Orthorhombic HfMnSi from first principles

The starting structure is Materials Project mp-20192.

Method
VASP relaxed the atoms and the lattice in PBE, with PBE PAW potentials (Si, Mn_pv, Hf_pv), a 520 eV cutoff, Gaussian smearing of 0.1 eV and 4×7×4 k-points along the computed cell's own vectors. The spins are collinear and spin–orbit coupling is left out, so no moment has an orbital part. An atom's moment is the part within a sphere round it, so the atoms' moments needn't add up to the cell's. In a test, such moments on V to Ni lay typically 0.2 to 0.4 μB from measured ordered moments. In a test, a search of spin orders like the one below ended with antiparallel spins for three in four known antiferromagnets, and with parallel ones for seven in eight ferromagnets.

Computing times, on virtual CPUs of a shared Intel Xeon server
Method | k-points | Work | Runs | Total CPU time
PBE (VASP) | 4×7×4 | 1 cell of 12 atoms, relaxed | 7 | 3.6 h
A total includes any relaxation, mostly from another method's geometry, and further runs for band edges, spin states, other properties or references, whose cells and meshes can differ.

The PBE formation energy is against the pure elements, each relaxed by the same method, and has no fitted corrections. In a test on known compounds, such values lay typically 0.05 eV per atom from measured enthalpies, and over 0.18 in one case of ten. It doesn't show whether the crystal is stable against other compounds.

Results
Property | Method and value
Net spin moment of the 12-atom cell | PBE gives 5.94 μB
Formation energy | PBE gives −0.680 eV/atom
Volume | PBE gives 15.07 Å³ per atom

In PBE the state given has parallel spins, and no gap or one of under 0.1 eV. Its spins started with sizes of 4 μB on Mn. The crystal was first relaxed from a start with parallel spins, and two other patterns of signs were then tried at that geometry. The first state is the one given. The nearest other had antiparallel spins that cancel, and lay 2 meV per atom of Mn above it. So small a difference leaves the true order open. The relaxation kept the symmetry of the atoms and their starting spins. Any distortions of under 0.02 Å were then averaged out.

Structure
The crystal is orthorhombic, Pnma (No. 62), with a = 6.500 Å, b = 3.671 Å, c = 7.582 Å. These and the sites are of the conventional cell, and the computed one has 12 atoms.

Element | Site | Position | Spin moment in PBE (μB)
Si | 4c | 0.2260, 1/4, 0.6227 | −0.04
Mn | 4c | 0.1420, 3/4, 0.4349 | 1.67
Hf | 4c | 0.4726, 1/4, 0.3205 | −0.12